Relaxed structures: CoGe2

Hydrostatic pressure was applied to CoGe2. The atoms and the lattice relaxed at each pressure.

CoGe2 (Cmce), relaxed in LDA (CP2K):
{"group": "Cmce", "cell": {"a": 10.669, "b": 5.542, "c": 5.544}, "sites": [["Co", "8d", 0.1164, 0, 0.5], ["Ge", "8e", 0.25, 0.2487, 0.75], ["Ge", "8f", 0, 0.1574, 0.1574]]}

CoGe2 (Cmce), at 2 GPa, relaxed in PBEsol (GPAW):
{"group": "Cmce", "cell": {"a": 10.732, "b": 5.573, "c": 5.574}, "sites": [["Co", "8d", 0.1167, 0, 0.5], ["Ge", "8e", 0.25, 0.248, 0.75], ["Ge", "8f", 0, 0.1585, 0.1585]]}

CoGe2 (Cmce), at 2 GPa, relaxed in LDA (CP2K):
{"group": "Cmce", "cell": {"a": 10.621, "b": 5.519, "c": 5.521}, "sites": [["Co", "8d", 0.1166, 0, 0.5], ["Ge", "8e", 0.25, 0.2486, 0.75], ["Ge", "8f", 0, 0.1572, 0.1572]]}

CoGe2 (Cmce), at 4 GPa, relaxed in PBEsol (GPAW):
{"group": "Cmce", "cell": {"a": 10.685, "b": 5.551, "c": 5.552}, "sites": [["Co", "8d", 0.1168, 0, 0.5], ["Ge", "8e", 0.25, 0.2479, 0.75], ["Ge", "8f", 0, 0.1583, 0.1583]]}

CoGe2 (Cmce), at 4 GPa, relaxed in LDA (CP2K):
{"group": "Cmce", "cell": {"a": 10.576, "b": 5.497, "c": 5.499}, "sites": [["Co", "8d", 0.1167, 0, 0.5], ["Ge", "8e", 0.25, 0.2486, 0.75], ["Ge", "8f", 0, 0.157, 0.1571]]}

CoGe2 (Cmce), at 8 GPa, relaxed in PBEsol (GPAW):
{"group": "Cmce", "cell": {"a": 10.599, "b": 5.51, "c": 5.511}, "sites": [["Co", "8d", 0.117, 0, 0.5], ["Ge", "8e", 0.25, 0.2479, 0.75], ["Ge", "8f", 0, 0.1579, 0.1579]]}

CoGe2 (Cmce), at 8 GPa, relaxed in LDA (CP2K):
{"group": "Cmce", "cell": {"a": 10.492, "b": 5.457, "c": 5.459}, "sites": [["Co", "8d", 0.1168, 0, 0.5], ["Ge", "8e", 0.25, 0.2485, 0.75], ["Ge", "8f", 0, 0.1567, 0.1567]]}
